Relaxed structures: TiAlTa2C4

In TiAlTa2C4, every Al atom was replaced by Si, V or Ga. Each began in the structure of TiAlTa2C4, and the atoms and the lattice relaxed within its symmetry.

TiAlTa2C4 (P2/m), relaxed in rVV10 (VASP):
{"group": "P2/m", "cell": {"a": 5.412, "b": 3.132, "c": 5.434, "beta": 109.97}, "sites": [["Al", "1g", 0.5, 0, 0.5], ["C", "2m", 0.2551, 0, 0.7511], ["C", "2n", 0.2559, 0.5, 0.2543], ["Ta", "1a", 0, 0, 0], ["Ta", "1f", 0, 0.5, 0.5], ["Ti", "1e", 0.5, 0.5, 0]]}

TiAlTa2C4 (P2/m), relaxed in vdW-DF2 (VASP):
{"group": "P2/m", "cell": {"a": 5.471, "b": 3.162, "c": 5.49, "beta": 110.03}, "sites": [["Al", "1g", 0.5, 0, 0.5], ["C", "2m", 0.2542, 0, 0.7505], ["C", "2n", 0.2555, 0.5, 0.2548], ["Ta", "1a", 0, 0, 0], ["Ta", "1f", 0, 0.5, 0.5], ["Ti", "1e", 0.5, 0.5, 0]]}

TiAlTa2C4 (P2/m), relaxed in r2SCAN+D3(BJ)+SOC (our DFT code):
{"group": "P2/m", "cell": {"a": 5.34, "b": 3.093, "c": 5.361, "beta": 109.86}, "sites": [["Al", "1g", 0.5, 0, 0.5], ["C", "2m", 0.2541, 0, 0.7506], ["C", "2n", 0.2544, 0.5, 0.2533], ["Ta", "1a", 0, 0, 0], ["Ta", "1f", 0, 0.5, 0.5], ["Ti", "1e", 0.5, 0.5, 0]]}

TiAlTa2C4 (P2/m), relaxed in HSE06 (our DFT code):
{"group": "P2/m", "cell": {"a": 5.348, "b": 3.092, "c": 5.366, "beta": 109.91}, "sites": [["Al", "1g", 0.5, 0, 0.5], ["C", "2m", 0.2546, 0, 0.7515], ["C", "2n", 0.2542, 0.5, 0.2527], ["Ta", "1a", 0, 0, 0], ["Ta", "1f", 0, 0.5, 0.5], ["Ti", "1e", 0.5, 0.5, 0]]}

TiAlTa2C4 (P2/m), relaxed in HSEsol (our DFT code):
{"group": "P2/m", "cell": {"a": 5.32, "b": 3.077, "c": 5.338, "beta": 109.9}, "sites": [["Al", "1g", 0.5, 0, 0.5], ["C", "2m", 0.2549, 0, 0.7517], ["C", "2n", 0.2542, 0.5, 0.2525], ["Ta", "1a", 0, 0, 0], ["Ta", "1f", 0, 0.5, 0.5], ["Ti", "1e", 0.5, 0.5, 0]]}

TiAlTa2C4 (P2/m), relaxed in rev-vdW-DF2 (CP2K):
{"group": "P2/m", "cell": {"a": 5.346, "b": 3.099, "c": 5.371, "beta": 109.91}, "sites": [["Al", "1g", 0.5, 0, 0.5], ["C", "2m", 0.2536, 0, 0.7508], ["C", "2n", 0.2534, 0.5, 0.2527], ["Ta", "1a", 0, 0, 0], ["Ta", "1f", 0, 0.5, 0.5], ["Ti", "1e", 0.5, 0.5, 0]]}

TiSiTa2C4 (P2/m), relaxed in PBEsol (our DFT code):
{"group": "P2/m", "cell": {"a": 5.314, "b": 3.026, "c": 5.346, "beta": 109.96}, "sites": [["C", "2m", 0.2521, 0, 0.7395], ["C", "2n", 0.2706, 0.5, 0.2731], ["Si", "1g", 0.5, 0, 0.5], ["Ta", "1a", 0, 0, 0], ["Ta", "1e", 0.5, 0.5, 0], ["Ti", "1f", 0, 0.5, 0.5]]}

TiSiTa2C4 (P2/m), relaxed in vdW-DF2 (VASP):
{"group": "P2/m", "cell": {"a": 5.485, "b": 3.089, "c": 5.531, "beta": 110.35}, "sites": [["C", "2m", 0.2495, 0, 0.7432], ["C", "2n", 0.2733, 0.5, 0.2741], ["Si", "1g", 0.5, 0, 0.5], ["Ta", "1a", 0, 0, 0], ["Ta", "1e", 0.5, 0.5, 0], ["Ti", "1f", 0, 0.5, 0.5]]}

TiSiTa2C4 (P2/m), relaxed in r2SCAN+D3(BJ)+SOC (our DFT code):
{"group": "P2/m", "cell": {"a": 5.317, "b": 3.029, "c": 5.348, "beta": 109.94}, "sites": [["C", "2m", 0.2528, 0, 0.74], ["C", "2n", 0.2715, 0.5, 0.2737], ["Si", "1g", 0.5, 0, 0.5], ["Ta", "1a", 0, 0, 0], ["Ta", "1e", 0.5, 0.5, 0], ["Ti", "1f", 0, 0.5, 0.5]]}

TiSiTa2C4 (P2/m), relaxed in HSE06 (our DFT code):
{"group": "P2/m", "cell": {"a": 5.321, "b": 3.027, "c": 5.355, "beta": 110.09}, "sites": [["C", "2m", 0.2512, 0, 0.7399], ["C", "2n", 0.2715, 0.5, 0.2742], ["Si", "1g", 0.5, 0, 0.5], ["Ta", "1a", 0, 0, 0], ["Ta", "1e", 0.5, 0.5, 0], ["Ti", "1f", 0, 0.5, 0.5]]}

TiSiTa2C4 (P2/m), relaxed in HSEsol (our DFT code):
{"group": "P2/m", "cell": {"a": 5.291, "b": 3.013, "c": 5.326, "beta": 110.05}, "sites": [["C", "2m", 0.2512, 0, 0.7394], ["C", "2n", 0.271, 0.5, 0.274], ["Si", "1g", 0.5, 0, 0.5], ["Ta", "1a", 0, 0, 0], ["Ta", "1e", 0.5, 0.5, 0], ["Ti", "1f", 0, 0.5, 0.5]]}

TiVTa2C4 (P2/m), relaxed in r2SCAN (our DFT code):
{"group": "P2/m", "cell": {"a": 5.316, "b": 3.09, "c": 5.354, "beta": 109.56}, "sites": [["C", "2m", 0.2562, 0, 0.7499], ["C", "2n", 0.2584, 0.5, 0.2552], ["Ta", "1a", 0, 0, 0], ["Ta", "1f", 0, 0.5, 0.5], ["Ti", "1e", 0.5, 0.5, 0], ["V", "1g", 0.5, 0, 0.5]]}

TiVTa2C4 (P2/m), relaxed in vdW-DF2 (VASP):
{"group": "P2/m", "cell": {"a": 5.428, "b": 3.155, "c": 5.466, "beta": 109.57}, "sites": [["C", "2m", 0.2557, 0, 0.7502], ["C", "2n", 0.2577, 0.5, 0.2545], ["Ta", "1a", 0, 0, 0], ["Ta", "1f", 0, 0.5, 0.5], ["Ti", "1e", 0.5, 0.5, 0], ["V", "1g", 0.5, 0, 0.5]]}

TiVTa2C4 (P2/m), relaxed in r2SCAN+D3(BJ)+SOC (our DFT code):
{"group": "P2/m", "cell": {"a": 5.296, "b": 3.078, "c": 5.333, "beta": 109.56}, "sites": [["C", "2m", 0.2565, 0, 0.75], ["C", "2n", 0.2587, 0.5, 0.2554], ["Ta", "1a", 0, 0, 0], ["Ta", "1f", 0, 0.5, 0.5], ["Ti", "1e", 0.5, 0.5, 0], ["V", "1g", 0.5, 0, 0.5]]}

TiVTa2C4 (P2/m), relaxed in HSE06 (our DFT code):
{"group": "P2/m", "cell": {"a": 5.289, "b": 3.074, "c": 5.33, "beta": 109.68}, "sites": [["C", "2m", 0.2579, 0, 0.7504], ["C", "2n", 0.2607, 0.5, 0.2565], ["Ta", "1a", 0, 0, 0], ["Ta", "1f", 0, 0.5, 0.5], ["Ti", "1e", 0.5, 0.5, 0], ["V", "1g", 0.5, 0, 0.5]]}

TiVTa2C4 (P2/m), relaxed in HSEsol (our DFT code):
{"group": "P2/m", "cell": {"a": 5.26, "b": 3.057, "c": 5.301, "beta": 109.67}, "sites": [["C", "2m", 0.2586, 0, 0.7504], ["C", "2n", 0.2613, 0.5, 0.2568], ["Ta", "1a", 0, 0, 0], ["Ta", "1f", 0, 0.5, 0.5], ["Ti", "1e", 0.5, 0.5, 0], ["V", "1g", 0.5, 0, 0.5]]}

TiGaTa2C4 (P2/m), relaxed in PBEsol (our DFT code):
{"group": "P2/m", "cell": {"a": 5.397, "b": 3.108, "c": 5.404, "beta": 110.5}, "sites": [["C", "2m", 0.2502, 0, 0.7552], ["C", "2n", 0.2505, 0.5, 0.2504], ["Ga", "1g", 0.5, 0, 0.5], ["Ta", "1a", 0, 0, 0], ["Ta", "1f", 0, 0.5, 0.5], ["Ti", "1e", 0.5, 0.5, 0]]}

TiGaTa2C4 (P2/m), relaxed in rVV10 (VASP):
{"group": "P2/m", "cell": {"a": 5.494, "b": 3.155, "c": 5.497, "beta": 110.67}, "sites": [["C", "2m", 0.2494, 0, 0.7559], ["C", "2n", 0.2502, 0.5, 0.2506], ["Ga", "1g", 0.5, 0, 0.5], ["Ta", "1a", 0, 0, 0], ["Ta", "1f", 0, 0.5, 0.5], ["Ti", "1e", 0.5, 0.5, 0]]}

TiGaTa2C4 (P2/m), relaxed in vdW-DF2 (VASP):
{"group": "P2/m", "cell": {"a": 5.569, "b": 3.189, "c": 5.574, "beta": 110.87}, "sites": [["C", "2m", 0.2435, 0, 0.7528], ["C", "2n", 0.2504, 0.5, 0.2485], ["Ga", "1g", 0.5, 0, 0.5], ["Ta", "1a", 0, 0, 0], ["Ta", "1e", 0.5, 0.5, 0], ["Ti", "1f", 0, 0.5, 0.5]]}

TiGaTa2C4 (P2/m), relaxed in r2SCAN+D3(BJ)+SOC (our DFT code):
{"group": "P2/m", "cell": {"a": 5.405, "b": 3.113, "c": 5.411, "beta": 110.43}, "sites": [["C", "2m", 0.2495, 0, 0.7545], ["C", "2n", 0.2499, 0.5, 0.2505], ["Ga", "1g", 0.5, 0, 0.5], ["Ta", "1a", 0, 0, 0], ["Ta", "1f", 0, 0.5, 0.5], ["Ti", "1e", 0.5, 0.5, 0]]}

TiGaTa2C4 (P2/m), relaxed in HSE06 (our DFT code):
{"group": "P2/m", "cell": {"a": 5.408, "b": 3.113, "c": 5.413, "beta": 110.39}, "sites": [["C", "2m", 0.2503, 0, 0.7552], ["C", "2n", 0.2497, 0.5, 0.2495], ["Ga", "1g", 0.5, 0, 0.5], ["Ta", "1a", 0, 0, 0], ["Ta", "1f", 0, 0.5, 0.5], ["Ti", "1e", 0.5, 0.5, 0]]}

TiGaTa2C4 (P2/m), relaxed in HSEsol (our DFT code):
{"group": "P2/m", "cell": {"a": 5.377, "b": 3.096, "c": 5.382, "beta": 110.39}, "sites": [["C", "2m", 0.2508, 0, 0.7553], ["C", "2n", 0.2502, 0.5, 0.2497], ["Ga", "1g", 0.5, 0, 0.5], ["Ta", "1a", 0, 0, 0], ["Ta", "1f", 0, 0.5, 0.5], ["Ti", "1e", 0.5, 0.5, 0]]}

TiGaTa2C4 (P2/m), relaxed in rev-vdW-DF2 (CP2K):
{"group": "P2/m", "cell": {"a": 5.422, "b": 3.121, "c": 5.429, "beta": 110.52}, "sites": [["C", "2m", 0.2483, 0, 0.7552], ["C", "2n", 0.2479, 0.5, 0.2491], ["Ga", "1g", 0.5, 0, 0.5], ["Ta", "1a", 0, 0, 0], ["Ta", "1f", 0, 0.5, 0.5], ["Ti", "1e", 0.5, 0.5, 0]]}

TiSiTa2C4 (P2/m), held on the lattice of TiAlTa2C4, relaxed in r2SCAN (our DFT code):
{"group": "P2/m", "cell": {"a": 5.36, "b": 3.105, "c": 5.382, "beta": 109.87}, "sites": [["C", "2m", 0.259, 0, 0.7459], ["C", "2n", 0.271, 0.5, 0.2693], ["Si", "1g", 0.5, 0, 0.5], ["Ta", "1a", 0, 0, 0], ["Ta", "1f", 0, 0.5, 0.5], ["Ti", "1e", 0.5, 0.5, 0]]}

TiSiTa2C4 (P2/m), held on the lattice of TiAlTa2C4, relaxed in PBEsol (our DFT code):
{"group": "P2/m", "cell": {"a": 5.333, "b": 3.09, "c": 5.356, "beta": 109.91}, "sites": [["C", "2m", 0.2598, 0, 0.7466], ["C", "2n", 0.271, 0.5, 0.2686], ["Si", "1g", 0.5, 0, 0.5], ["Ta", "1a", 0, 0, 0], ["Ta", "1f", 0, 0.5, 0.5], ["Ti", "1e", 0.5, 0.5, 0]]}

TiSiTa2C4 (P2/m), held on the lattice of TiAlTa2C4, relaxed in vdW-DF2 (VASP):
{"group": "P2/m", "cell": {"a": 5.471, "b": 3.162, "c": 5.49, "beta": 110.03}, "sites": [["C", "2m", 0.2577, 0, 0.7474], ["C", "2n", 0.2702, 0.5, 0.2688], ["Si", "1g", 0.5, 0, 0.5], ["Ta", "1a", 0, 0, 0], ["Ta", "1f", 0, 0.5, 0.5], ["Ti", "1e", 0.5, 0.5, 0]]}

TiSiTa2C4 (P2/m), held on the lattice of TiAlTa2C4, relaxed in r2SCAN+D3(BJ)+SOC (our DFT code):
{"group": "P2/m", "cell": {"a": 5.34, "b": 3.093, "c": 5.361, "beta": 109.86}, "sites": [["C", "2m", 0.2595, 0, 0.7458], ["C", "2n", 0.2713, 0.5, 0.2694], ["Si", "1g", 0.5, 0, 0.5], ["Ta", "1a", 0, 0, 0], ["Ta", "1f", 0, 0.5, 0.5], ["Ti", "1e", 0.5, 0.5, 0]]}

TiSiTa2C4 (P2/m), held on the lattice of TiAlTa2C4, relaxed in HSE06 (our DFT code):
{"group": "P2/m", "cell": {"a": 5.347, "b": 3.092, "c": 5.366, "beta": 109.91}, "sites": [["C", "2m", 0.2595, 0, 0.7472], ["C", "2n", 0.272, 0.5, 0.2695], ["Si", "1g", 0.5, 0, 0.5], ["Ta", "1a", 0, 0, 0], ["Ta", "1f", 0, 0.5, 0.5], ["Ti", "1e", 0.5, 0.5, 0]]}

TiSiTa2C4 (P2/m), held on the lattice of TiAlTa2C4, relaxed in HSEsol (our DFT code):
{"group": "P2/m", "cell": {"a": 5.32, "b": 3.077, "c": 5.338, "beta": 109.9}, "sites": [["C", "2m", 0.2599, 0, 0.7474], ["C", "2n", 0.272, 0.5, 0.2692], ["Si", "1g", 0.5, 0, 0.5], ["Ta", "1a", 0, 0, 0], ["Ta", "1f", 0, 0.5, 0.5], ["Ti", "1e", 0.5, 0.5, 0]]}
